Computed properties of Ta5Se2 (I4/mmm)

The starting structure is a calculated one, made by putting other elements into a structure from the Materials Project or the Crystallography Open Database and relaxing it with the learned potential PET-OMat.

Structure relaxed by r2SCAN+D3(BJ) in the program VASP. Also run on that structure: all-electron LDA (FLEUR). Relaxed separately: rev-vdW-DF2 (VASP).

Computing times, on virtual CPUs of a shared Intel Xeon server
Method | k-points | One run
r2SCAN+D3(BJ) (VASP) | 12×12×12 | not given
rev-vdW-DF2 (VASP) | 12×12×12 | not given
LDA (FLEUR) | 12×12×12 | 8.5 min on 4 CPUs
OFR2 (VASP) | 12×12×12 | not given
One run is the wall time to compute the 7-atom cell from scratch, at fixed geometry with those k-points, plus any analysis of its bands, orbitals and charges, which differs between methods.

The density of states is a broadened average over interpolated bands, and can be 20% or more from the value at the Fermi level itself.

The crystal is tetragonal (I4/mmm). Its primitive cell in extended XYZ format, in Å:
7
Lattice="0 -3.3517 0 -3.3517 0 0 1.6759 -1.6759 -11.6356" pbc="T T T"
Se -1.676 -1.676 -4.45
Se 0 -3.352 -7.186
Ta 0 0 0
Ta -1.676 -1.676 -8.41
Ta 0 -3.352 -3.225
Ta -1.676 -1.676 -1.598
Ta 0 -3.352 -10.038

Method | Formation energy (eV/atom) | Volume per atom (Å³) | Density of states at E_F (states/eV per atom)
r2SCAN+D3(BJ) | −0.455 | 18.67 | 0.56
rev-vdW-DF2 | −0.387 | 18.82 | 0.62
LDA | n/a | n/a | 0.63

It has no band gap in r2SCAN+D3(BJ), and the states at the Fermi level are mainly Ta d.